Computed properties of WGeO4 (P4/mmm)

WGeO4 was derived from HfSnO4 (P-4m2; itself made from HfO2 by substitution) by replacing Sn by Ge, then replacing Hf by W.

Structure relaxed by PBE in the program GPAW. Relaxed separately: the machine-learned potential MACE-MPA-0.

Computing times, on virtual CPUs of a shared server
Method | k-points | One run
PBE (GPAW) | 11×11×7 | 1.8 min on 2 CPUs
r2SCAN (VASP) | 11×11×7 | not given
MACE-MPA-0 | n/a | under 1 s on 1 CPU
One run is the wall time to compute the 6-atom cell from scratch, at fixed geometry with those k-points, plus any analysis of its bands, orbitals and charges, which differs between methods.

A machine-learned potential finds that this structure, once disturbed, distorts and gains at least 179 meV per atom. The density of states is a broadened average over interpolated bands, and can be 20% or more from the value at the Fermi level itself.

The crystal is tetragonal, P4/mmm (No. 123), with a = 3.461 Å, c = 4.970 Å. Its sites are O 4i (0, 1/2, 0.260); Ge 1a (0, 0, 0); W 1d (1/2, 1/2, 1/2).

At 0 K, MACE-MPA-0 finds it unstable against strain.

Formation energy (eV/atom): PBE gives −1.404
Volume per atom (Å³): PBE gives 9.92, MACE-MPA-0 gives 10.11
Density of states at E_F (states/eV per atom): PBE gives 0.54

It has no band gap in PBE, and the states at the Fermi level are mainly W d.